Crystal record: CaAuAl (P-62m)

This crystal was modelled from CaCuAl (P-62m) by replacing Cu by Au.

r2SCAN: meta-GGA DFT (our DFT code), gave the structure
HSE06: hybrid DFT (our DFT code), relaxed for itself
PBEsol: plane-wave DFT (our DFT code), relaxed for itself

Computing times, on virtual CPUs of a shared AMD EPYC server
Method | k-points | One run
r2SCAN (our DFT code) | 6×6×8 | 82 s on 1 CPU
PBEsol (our DFT code) | 6×6×8 | 49 s on 1 CPU
OFR2 (VASP) | 6×6×8 | not given
r2SCAN+SOC (our DFT code) | 6×6×8 | 75 s on 2 CPUs
HISS (our DFT code) | 6×6×8 | 64 s on 8 CPUs
HSE06 (our DFT code) | 6×6×8 | 66 s on 8 CPUs
One run is the wall time to compute the 9-atom cell from scratch, at fixed geometry with those k-points, plus any analysis of its bands, orbitals and charges, which differs between methods.

The resistivity is only the part that phonons cause in a perfect, ordered crystal, by the Boltzmann equation with harmonic phonons and no thermal expansion. In tests, half of 74 compounds measured 1.1 to 2 times r2SCAN's value, or 1.2 to 2.1 times PBEsol's, in part from their defects. A quarter measured more, carbides often several times as much, and a few about a third less than was computed. Spin-orbit coupling is left out, and can matter with Au: in tests with Ta, W, Re, Ir and Pt, leaving it out put the resistivity 4 to 36% low. The mean over directions is the inverse of the mean conductivity, and is near a polycrystal's value. HSE06 tends to make a metal's bands too wide and its moments too large, so a GGA is often nearer to measurement.

{"space_group": "P-62m (No. 189)", "abc_angstrom": [7.204, 7.204, 4.265], "angles": [90, 90, 120], "sites": [["Al", "3g", 0, 0.7662, 0.5], ["Ca", "3f", 0, 0.4164, 0], ["Au", "1a", 0, 0, 0], ["Au", "2d", 0.3333, 0.6667, 0.5]]}

Method | Formation energy (eV/atom) | Volume per atom (Å³) | Resistivity from phonons at 300 K (mean over directions), in μΩ cm | Bulk modulus (GPa)
r2SCAN | −0.699 | 21.30 | 21.1 | n/a
HSE06 | −0.632 | 21.60 | n/a | n/a
PBEsol | −0.665 | 20.82 | 19.6 | 73

It has no band gap in r2SCAN. It has none in HISS or HSE06 either.

At 0 K, r2SCAN finds no imaginary vibration in a supercell of 108 atoms.